Relaxed structures: HfTeO4

In HfTeO4, every Hf atom was replaced by Si, Ti or Ge. Each began in the structure of HfTeO4, and the atoms and the lattice relaxed within its symmetry.

TiTeO4 (Cmmm), unstable to distortion according to a learned potential, relaxed in PBE (VASP):
{"group": "Cmmm", "cell": {"a": 6.874, "b": 6.88, "c": 3.18}, "sites": [["O", "4h", 0.1826, 0, 0.5], ["O", "4i", 0, 0.2867, 0], ["Te", "2c", 0, 0.5, 0.5], ["Ti", "2a", 0, 0, 0]]}

GeTeO4 (Cmmm), unstable to distortion according to a learned potential, relaxed in PBE (VASP):
{"group": "Cmmm", "cell": {"a": 6.817, "b": 6.883, "c": 3.137}, "sites": [["Ge", "2a", 0, 0, 0], ["O", "4g", 0.2187, 0.5, 0], ["O", "4j", 0, 0.1777, 0.5], ["Te", "2c", 0, 0.5, 0.5]]}

TiTeO4 (Cmmm), held on the lattice of HfTeO4, relaxed in PBE (VASP):
{"group": "Cmmm", "cell": {"a": 7.031, "b": 7.064, "c": 3.307}, "sites": [["O", "4h", 0.1788, 0, 0.5], ["O", "4i", 0, 0.2887, 0], ["Te", "2c", 0, 0.5, 0.5], ["Ti", "2a", 0, 0, 0]]}
